Crystal record: V3Rh2PtGa3 (P-62m)

The starting structure is that of ZrPtGa (P-62c), with Zr replaced by V, and the Pt on one of its sites replaced by Rh.

VASP relaxed the atoms and the lattice in PBE, with PBE PAW potentials (V_pv, Ga_d, Rh_pv, Pt), a 520 eV cutoff, Gaussian smearing of 0.1 eV and 4×4×5 k-points along the computed cell's own vectors. The spins are collinear and spin–orbit coupling is left out, so no moment has an orbital part. An atom's moment is the part within a sphere round it, so the atoms' moments needn't add up to the cell's.

Computing times, on virtual CPUs of a shared server
Method | k-points | Work | Runs | Total CPU time
PBE (VASP) | 4×4×5 | 1 cell of 18 atoms, relaxed | 4 | 2.5 h
A total includes any relaxation, mostly from another method's geometry, and further runs for band edges, spin states, other properties or references, whose cells and meshes can differ.

The atoms moved far, or the cell changed much in shape, as it relaxed. So its bonds may not be those of the starting structure. The PBE formation energy is against the pure elements, each relaxed by the same method, and has no fitted corrections. In a test on known compounds, such values lay typically 0.05 eV per atom from measured enthalpies, and over 0.18 in one case of ten. It doesn't show whether the crystal is stable against other compounds.

The crystal is hexagonal, P-62m (No. 189), with a = 7.306 Å, c = 2.789 Å. These and the sites are of the conventional cell, and the computed one has 18 atoms.

Element | Site | Position | Spin moment in PBE (μB)
V | 3g | 0, 0.6308, 1/2 | 0.00
Ga | 3f | 0, 0.3032, 0 | 0.00
Rh | 2c | 1/3, 2/3, 0 | 0.00
Pt | 1b | 0, 0, 1/2 | 0.00

Net spin moment of the 18-atom cell: PBE gives 0.00 μB
Formation energy: PBE gives −0.411 eV/atom
Volume: PBE gives 14.32 Å³ per atom

In PBE the state given has no atom with a moment of 0.1 μB or more, and no gap or one of under 0.1 eV. Its spins started with sizes of 2.5 μB on V. The crystal was first relaxed from a start with parallel spins, and two other patterns of signs were then tried at that geometry. Both ended with much the same moments as the first. An order that wasn't tried may lie lower. The relaxation kept the symmetry of the atoms and their starting spins. Any distortions of under 0.02 Å were then averaged out. The crystal started in the space group P-62c and ended in P-62m.